Relaxed structures: WMo3SeTe7

The amount of Sb in WMo3SeTe7 was varied, by putting it in place of one Te atom (site 4 of 7) in cells of 36 and 12 atoms. In each cell the atoms and the lattice relaxed.

Sb substituting for Te (site 4 of 7) in WMo3SeTe7 (P3m1), 4.76% Sb, relaxed in r2SCAN+rVV10:
{"group": "P31m", "cell": {"a": 6.065, "c": 28.095}, "sites": [["Mo", "1a", 0, 0, 0.8764], ["Mo", "2b", "1/3", "2/3", 0.8764], ["Mo", "3c", 0, 0.6666, 0.1303], ["Mo", "3c", 0, 0.6687, 0.6225], ["Sb", "1a", 0, 0, 0.5549], ["Se", "3c", 0, 0.6669, 0.3121], ["Te", "1a", 0, 0, 0.0658], ["Te", "1a", 0, 0, 0.1946], ["Te", "1a", 0, 0, 0.6868], ["Te", "2b", "1/3", "2/3", 0.0658], ["Te", "2b", "1/3", "2/3", 0.1946], ["Te", "2b", "1/3", "2/3", 0.558], ["Te", "2b", "1/3", "2/3", 0.6871], ["Te", "3c", 0, 0.6665, 0.4334], ["Te", "3c", 0, 0.6667, 0.9408], ["Te", "3c", 0, 0.6667, 0.8119], ["W", "1a", 0, 0, 0.3684], ["W", "2b", "1/3", "2/3", 0.3682]]}

Sb substituting for Te (site 4 of 7) in WMo3SeTe7 (P3m1), 4.76% Sb, relaxed in rVV10:
{"group": "P31m", "cell": {"a": 6.164, "c": 28.187}, "sites": [["Mo", "1a", 0, 0, 0.1237], ["Mo", "2b", "1/3", "2/3", 0.1237], ["Mo", "3c", 0, 0.3308, 0.3772], ["Mo", "3c", 0, 0.3333, 0.8698], ["Sb", "1a", 0, 0, 0.4458], ["Se", "3c", 0, 0.3331, 0.6888], ["Te", "1a", 0, 0, 0.312], ["Te", "1a", 0, 0, 0.8047], ["Te", "1a", 0, 0, 0.9351], ["Te", "2b", "1/3", "2/3", 0.3118], ["Te", "2b", "1/3", "2/3", 0.4425], ["Te", "2b", "1/3", "2/3", 0.8046], ["Te", "2b", "1/3", "2/3", 0.9351], ["Te", "3c", 0, 0.3333, 0.189], ["Te", "3c", 0, 0.3333, 0.0584], ["Te", "3c", 0, 0.3334, 0.5658], ["W", "1a", 0, 0, 0.6318], ["W", "2b", "1/3", "2/3", 0.632]]}

Sb substituting for Te (site 4 of 7) in WMo3SeTe7 (P3m1), 14.3% Sb, spin-polarized, relaxed in r2SCAN+rVV10:
12
Lattice="1.7445 3.0216 0 -3.4891 0 0 0 0 27.969" pbc="T T T"
Te -1.745 1.007 1.663
Mo 0 2.014 3.478
Te -1.745 1.007 5.292
Te 0 2.014 8.818
Mo -1.745 1.007 10.638
Sb 0 2.014 12.538
Te -1.745 1.007 15.743
W 0 2.014 17.574
Se -1.745 1.007 19.16
Te 0 2.014 22.49
Mo -1.745 1.007 24.303
Te 0 2.014 26.117

Sb substituting for Te (site 4 of 7) in WMo3SeTe7 (P3m1), 14.3% Sb, spin-polarized, relaxed in rVV10:
12
Lattice="1.7739 3.0724 0 -3.5477 0 0 0 0 28.106" pbc="T T T"
Te -1.774 1.024 1.641
Mo 0 2.048 3.485
Te -1.774 1.024 5.329
Te 0 2.048 8.815
Mo -1.774 1.024 10.662
Sb 0 2.048 12.59
Te -1.774 1.024 15.836
W 0 2.048 17.701
Se -1.774 1.024 19.312
Te 0 2.048 22.58
Mo -1.774 1.024 24.421
Te 0 2.048 26.265
